Computed properties of Nb3Ti2Mo4 (P-3m1)

Nb3Ti2Mo4 was derived from Nb3W2Mo4 (P-3m1) by replacing W by Ti.

Method
We optimised the atoms and lattice with plane-wave r2SCAN in our DFT code, keeping the symmetry. For comparison we relaxed it with PBEsol (our DFT code).

Computing times, on virtual CPUs of a shared AMD EPYC server
Method | k-points | One run
r2SCAN (our DFT code) | 9×9×4 | 43 s on 1 CPU
PBEsol (our DFT code) | 9×9×4 | 29 s on 1 CPU
MS-PBEl (VASP) | 9×9×4 | not given
SCAN (GPAW) | 9×9×4 | not given
HSE06 (our DFT code) | 9×9×4 | 45 s on 8 CPUs
HSE12 (our DFT code) | 9×9×4 | 53 s on 8 CPUs
One run is the wall time to compute the 9-atom cell from scratch, at fixed geometry with those k-points, plus any analysis of its bands, orbitals and charges, which differs between methods.

The resistivity is only the part that phonons cause in a perfect, ordered crystal, by the Boltzmann equation with harmonic phonons and no thermal expansion. In tests, half of 74 compounds measured 1.1 to 2 times r2SCAN's value, or 1.2 to 2.1 times PBEsol's, in part from their defects. A quarter measured more, carbides often several times as much, and a few about a third less than was computed. The mean over directions is the inverse of the mean conductivity, and is near a polycrystal's value.

Structure
The crystal is trigonal (P-3m1). Its primitive cell in POSCAR format:
Nb3Ti2Mo4
1.0
4.5601 0 0
-2.2801 3.9492 0
0 0 8.2185
Nb Mo Ti
3 4 2
Direct
0 0 0
0.3333 0.6667 0.4304
0.6667 0.3333 0.5696
0 0 0.3366
0 0 0.6634
0.3333 0.6667 0.1094
0.6667 0.3333 0.8906
0.3333 0.6667 0.784
0.6667 0.3333 0.216

Stability
At 0 K, r2SCAN finds no imaginary vibration in a supercell of 162 atoms.

Properties
Formation energy (eV/atom): r2SCAN gives −0.104, PBEsol gives −0.111
Volume per atom (Å³): r2SCAN gives 16.45, PBEsol gives 16.03
Resistivity from phonons at 300 K (mean over directions), in μΩ cm: r2SCAN gives 31.0, PBEsol gives 26.3
Bulk modulus (GPa): PBEsol gives 201

It has no band gap in r2SCAN, and the states at the Fermi level are mainly Mo d, Nb d and Ti d. It has none in HSE06 or HSE12 either.